Relaxed structures: WMoCSi

In WMoCSi, every C atom was replaced by B or Ge. Each began in the structure of WMoCSi, and the atoms and the lattice relaxed within its symmetry.

WMoCSi (P3m1), relaxed in PBE+SOC (VASP):
{"group": "P3m1", "cell": {"a": 2.986, "c": 6.538}, "sites": [["C", "1b", "1/3", "2/3", 0.25], ["Mo", "1a", 0, 0, 0.4655], ["Si", "1b", "1/3", "2/3", 0.7469], ["W", "1a", 0, 0, 0.0376]]}

WMoBSi (P3m1), relaxed in r2SCAN (our DFT code):
{"group": "P3m1", "cell": {"a": 2.972, "c": 6.778}, "sites": [["B", "1b", "1/3", "2/3", 0.2511], ["Mo", "1a", 0, 0, 0.4668], ["Si", "1b", "1/3", "2/3", 0.7476], ["W", "1a", 0, 0, 0.0346]]}

WMoGeSi (P3m1), relaxed in PBE+SOC (VASP):
{"group": "P3m1", "cell": {"a": 3.162, "c": 7.162}, "sites": [["Ge", "1b", "1/3", "2/3", 0.2522], ["Mo", "1a", 0, 0, 0.5095], ["Si", "1b", "1/3", "2/3", 0.7477], ["W", "1a", 0, 0, 0.9905]]}

WMoGeSi (P3m1), relaxed in r2SCAN (our DFT code):
{"group": "P3m1", "cell": {"a": 3.161, "c": 7.072}, "sites": [["Ge", "1b", "1/3", "2/3", 0.2521], ["Mo", "1a", 0, 0, 0.5084], ["Si", "1b", "1/3", "2/3", 0.7479], ["W", "1a", 0, 0, 0.9916]]}

WMoBSi (P3m1), held on the lattice of WMoCSi, relaxed in PBEsol (our DFT code):
{"group": "P3m1", "cell": {"a": 2.961, "c": 6.502}, "sites": [["B", "1b", "1/3", "2/3", 0.2517], ["Mo", "1a", 0, 0, 0.468], ["Si", "1b", "1/3", "2/3", 0.7469], ["W", "1a", 0, 0, 0.0334]]}

WMoBSi (P3m1), held on the lattice of WMoCSi, relaxed in r2SCAN (our DFT code):
{"group": "P3m1", "cell": {"a": 2.983, "c": 6.498}, "sites": [["B", "1b", "1/3", "2/3", 0.2513], ["Mo", "1a", 0, 0, 0.4688], ["Si", "1b", "1/3", "2/3", 0.7471], ["W", "1a", 0, 0, 0.0329]]}
